Relaxed structures: TaSbO5

In TaSbO5, every O atom was replaced by S or Se. Each began in the structure of TaSbO5, and the atoms and the lattice relaxed within its symmetry.

TaSbO5 (I4mm), unstable to distortion according to a learned potential, relaxed in PBEsol (VASP):
{"group": "I4mm", "cell": {"a": 5.298, "c": 9.26}, "sites": [["O", "2a", 0, 0, 0.0011], ["O", "8c", 0.2489, 0.2489, 0.2511], ["Sb", "2a", 0, 0, 0.793], ["Ta", "2a", 0, 0, 0.2015]]}

TaSbO5 (I4mm), unstable to distortion according to a learned potential, relaxed in WC (SIESTA):
{"group": "I4mm", "cell": {"a": 5.331, "c": 9.28}, "sites": [["O", "2a", 0, 0, 0.0025], ["O", "8c", 0.2471, 0.2471, 0.2508], ["Sb", "2a", 0, 0, 0.7922], ["Ta", "2a", 0, 0, 0.202]]}

TaSbS5 (I4mm), unstable to distortion according to a learned potential, relaxed in WC (SIESTA):
{"group": "I4mm", "cell": {"a": 6.097, "c": 12.185}, "sites": [["S", "2a", 0, 0, 0.0227], ["S", "8c", 0.2455, 0.2455, 0.7798], ["Sb", "2a", 0, 0, 0.6581], ["Ta", "2a", 0, 0, 0.2001]]}

TaSbSe5 (I4mm), unstable to distortion according to a learned potential, relaxed in WC (SIESTA):
{"group": "I4mm", "cell": {"a": 6.557, "c": 14.751}, "sites": [["Sb", "2a", 0, 0, 0.8488], ["Se", "2a", 0, 0, 0.0404], ["Se", "8c", 0.235, 0.235, 0.7276], ["Ta", "2a", 0, 0, 0.2003]]}
